Relaxed structures: CsAgO2

In CsAgO2, a fraction x of the Cs atoms was replaced by K. Every composition used one cell of 8 atoms with 2 of these sites, and the atoms and the lattice relaxed.

CsAgO2 (C2/c), relaxed in HSE06 (our DFT code):
{"group": "C2/c", "cell": {"a": 7.211, "b": 9.972, "c": 5.833, "beta": 107.98}, "sites": [["Ag", "4a", 0, 0, 0], ["Cs", "4e", 0, 0.3499, 0.75], ["O", "8f", 0.19, 0.0354, 0.8226]]}

CsAgO2 (C2/c), relaxed in MS2 (VASP):
{"group": "C2/c", "cell": {"a": 7.133, "b": 9.925, "c": 5.804, "beta": 107.05}, "sites": [["Ag", "4a", 0, 0, 0], ["Cs", "4e", 0, 0.3477, 0.75], ["O", "8f", 0.1929, 0.0413, 0.8196]]}

CsAgO2 (C2/c), relaxed in TM (VASP):
{"group": "C2/c", "cell": {"a": 6.96, "b": 9.894, "c": 5.729, "beta": 104.93}, "sites": [["Ag", "4a", 0, 0, 0], ["Cs", "4e", 0, 0.3459, 0.75], ["O", "8f", 0.1973, 0.0503, 0.8117]]}

CsAgO2 (C2/c), relaxed in HISS+SOC (our DFT code):
{"group": "C2/c", "cell": {"a": 7.214, "b": 9.84, "c": 5.808, "beta": 108.62}, "sites": [["Ag", "4a", 0, 0, 0], ["Cs", "4e", 0, 0.3511, 0.75], ["O", "8f", 0.1888, 0.032, 0.825]]}

CsAgO2 (C2/c), relaxed in LDA (SIESTA):
{"group": "C2/c", "cell": {"a": 6.953, "b": 9.425, "c": 5.815, "beta": 107.88}, "sites": [["Ag", "4a", 0, 0, 0], ["Cs", "4e", 0, 0.3493, 0.75], ["O", "8f", 0.1972, 0.0453, 0.8226]]}

CsKAg2O4 (C2), relaxed in PBEsol (our DFT code):
{"group": "C2", "cell": {"a": 6.916, "b": 9.425, "c": 5.814, "beta": 109.13}, "sites": [["Ag", "4c", 0.0023, 0.9973, 0.7509], ["Cs", "2a", 0, 0.6519, 0], ["K", "2b", 0, 0.3657, 0.5], ["O", "4c", 0.2002, 0.0389, 0.5739], ["O", "4c", 0.2007, 0.955, 0.0825]]}

CsKAg2O4 (C2), relaxed in MS2 (VASP):
{"group": "C2", "cell": {"a": 6.962, "b": 9.544, "c": 5.806, "beta": 108.49}, "sites": [["Ag", "4c", 0.0021, 0.9973, 0.7508], ["Cs", "2a", 0, 0.6532, 0], ["K", "2b", 0, 0.3652, 0.5], ["O", "4c", 0.1994, 0.0382, 0.5719], ["O", "4c", 0.1997, 0.9552, 0.08]]}

CsKAg2O4 (C2), relaxed in TM (VASP):
{"group": "C2", "cell": {"a": 6.874, "b": 9.355, "c": 5.764, "beta": 107.12}, "sites": [["Ag", "4c", 0.0028, 0.9987, 0.7511], ["Cs", "2a", 0, 0.6513, 0], ["K", "2b", 0, 0.3572, 0.5], ["O", "4c", 0.2017, 0.049, 0.5653], ["O", "4c", 0.2023, 0.9481, 0.0765]]}

CsKAg2O4 (C2), relaxed in HISS+SOC (our DFT code) (doubtful: the result may have an error that comes from the set-up or the analysis):
{"group": "C2", "cell": {"a": 7.032, "b": 9.701, "c": 5.812, "beta": 110.32}, "sites": [["Ag", "4c", 0.0016, 0.9948, 0.7506], ["Cs", "2a", 0, 0.6531, 0], ["K", "2b", 0, 0.3823, 0.5], ["O", "4c", 0.1964, 0.0227, 0.5796], ["O", "4c", 0.1964, 0.9648, 0.0857]]}

CsKAg2O4 (C2), relaxed in LDA (SIESTA) (doubtful: it relaxed to a cell whose proportions differ from the given one's by over 8%):
{"group": "C2", "cell": {"a": 6.82, "b": 8.938, "c": 5.811, "beta": 108.96}, "sites": [["Ag", "4c", 0.003, 0.9989, 0.7511], ["Cs", "2a", 0, 0.647, 0], ["K", "2b", 0, 0.3593, 0.5], ["O", "4c", 0.2019, 0.0471, 0.5718], ["O", "4c", 0.2027, 0.9508, 0.0829]]}

KAgO2 (C2/c), relaxed in TM (VASP):
{"group": "C2/c", "cell": {"a": 6.663, "b": 8.491, "c": 5.744, "beta": 108.13}, "sites": [["Ag", "4a", 0, 0, 0], ["K", "4e", 0, 0.3582, 0.75], ["O", "8f", 0.2087, 0.0589, 0.8252]]}

KAgO2 (C2/c), relaxed in HISS+SOC (our DFT code):
{"group": "C2/c", "cell": {"a": 6.815, "b": 8.548, "c": 5.763, "beta": 110.03}, "sites": [["Ag", "4a", 0, 0, 0], ["K", "4e", 0, 0.3633, 0.75], ["O", "8f", 0.2009, 0.0435, 0.8314]]}
